Crystal record: Pb2MnWO6 (R-3m)

The starting structure is Materials Project mp-1078353.

Method
VASP relaxed the atoms and the lattice in PBE+U, with PBE PAW potentials (O, Mn_pv, W_sv, Pb_d), a 520 eV cutoff, Gaussian smearing of 0.05 eV, U = 3.9 eV on Mn d, U = 6.2 eV on W d and 5×5×5 k-points along the computed cell's own vectors. r2SCAN was run once at that geometry, with no U, from the same starting spins. The spins are collinear and spin–orbit coupling is left out, so no moment has an orbital part. An atom's moment is the part within a sphere round it, so the atoms' moments needn't add up to the cell's. In a test, such moments on V to Ni lay typically 0.2 to 0.4 μB from measured ordered moments. In a test, a search of spin orders like the one below ended with antiparallel spins for three in four known antiferromagnets, and with parallel ones for seven in eight ferromagnets.

Computing times, on virtual CPUs of a shared server
Method | k-points | Work | Runs | Total CPU time
PBE+U (VASP) | 5×5×5 | 1 cell of 20 atoms, relaxed | 15 | 4.3 h
r2SCAN (VASP) | 5×5×5 | 1 cell of 20 atoms, fixed geometry | 1 | 40 min
A total includes any relaxation, mostly from another method's geometry, and further runs for band edges, spin states, other properties or references, whose cells and meshes can differ.

A machine-learned potential finds that the relaxed structure, once disturbed, distorts and gains about 29 meV per atom or more. The PBE+U formation energy is against the pure elements, each relaxed by the same method but with no U on Mn or W. It includes the fitted corrections of Wang et al. (2021) that the Materials Project uses: −0.687 eV for each O, −1.668 eV for each Mn and −4.438 eV for each W. In a test on known compounds, such values lay typically 0.05 eV per atom from measured enthalpies, and over 0.18 in one case of ten. It doesn't show whether the crystal is stable against other compounds.

Structure
The crystal is trigonal (R-3m). Its 20-atom cell in POSCAR format:
Pb2MnWO6
1.0
-4.0769 4.0769 0
0 -4.0769 -4.0769
-4.2587 -8.3356 4.2587
O Mn W Pb
12 2 2 4
Direct
0.1247 0.3617 0.8877
0.3753 0.6247 0.6123
0.8617 0.6247 0.6123
0.3753 0.1383 0.6123
0.1247 0.8753 0.8877
0.6383 0.8753 0.8877
0.6247 0.8617 0.3877
0.8753 0.1247 0.1123
0.3617 0.1247 0.1123
0.8753 0.6383 0.1123
0.6247 0.3753 0.3877
0.1383 0.3753 0.3877
0.25 0.75 0.75
0.75 0.25 0.25
0 0 0
0.5 0.5 0.5
0.8663 0.1337 0.599
0.6337 0.3663 0.901
0.3663 0.6337 0.099
0.1337 0.8663 0.401

Spin moments in μB, in the same order of atoms:
PBE+U: 0.01 0.01 0.01 0.01 0.01 0.01 −0.01 −0.01 −0.01 −0.01 −0.01 −0.01 4.60 −4.60 0.00 0.00 0.00 0.00 0.00 0.00
r2SCAN: 0.02 0.02 0.02 0.02 0.02 0.02 −0.02 −0.02 −0.02 −0.02 −0.02 −0.02 4.50 −4.50 0.00 0.00 0.00 0.00 0.00 0.00

Results
Net spin moment of the 20-atom cell: PBE+U gives 0.00 μB, r2SCAN gives 0.00 μB
Formation energy: PBE+U gives −1.910 eV/atom
Volume: PBE+U gives 14.01 Å³ per atom

In PBE+U the state given has antiparallel spins that cancel, and a gap at the computed k-points. Its spins started with sizes of 5 μB on Mn. The cell was doubled to hold this order. The crystal was first relaxed from a start with parallel spins, and two other patterns of signs were then tried at that geometry. The lower lay 6 meV per atom of Mn below the first state, so it was relaxed in its turn and is the one given. The first had parallel spins, with a net moment of 10.00 μB for this cell. So small a difference leaves the true order open. The relaxation kept the symmetry of the atoms and their starting spins. Any distortions of under 0.02 Å were then averaged out. The crystal started in the space group Fm-3m and ended in R-3m. That change may belong to this one state at 0 K, and need not be seen in a sample.